Relaxed structures: Sn3GeO4

In Sn3GeO4, every Sn atom was replaced by Mn, Zn or Pb. Each began in the structure of Sn3GeO4, and the atoms and the lattice relaxed within its symmetry.

Zn3GeO4 (R3m), relaxed in rev-vdW-DF2 (VASP):
{"group": "R3m", "cell": {"a": 3.369, "c": 30.696}, "sites": [["Ge", "3a", 0, 0, 0.349], ["O", "3a", 0, 0, 0.0262], ["O", "3a", 0, 0, 0.1641], ["O", "3a", 0, 0, 0.4137], ["O", "3a", 0, 0, 0.9142], ["Zn", "3a", 0, 0, 0.099], ["Zn", "3a", 0, 0, 0.2676], ["Zn", "3a", 0, 0, 0.8493]]}

Zn3GeO4 (Cm), held on the lattice of Sn3GeO4, relaxed in rev-vdW-DF2 (VASP):
{"group": "Cm", "cell": {"a": 5.024, "b": 4.622, "c": 11.835, "beta": 91.33}, "sites": [["Ge", "2a", 0.4595, 0.5, 0.3959], ["O", "2a", 0.0186, 0, 0.8845], ["O", "2a", 0.0771, 0.5, 0.3752], ["O", "2a", 0.459, 0, 0.0537], ["O", "2a", 0.4772, 0.5, 0.2215], ["Zn", "2a", 0.038, 0, 0.0542], ["Zn", "2a", 0.0533, 0.5, 0.2123], ["Zn", "2a", 0.4173, 0, 0.8858]]}
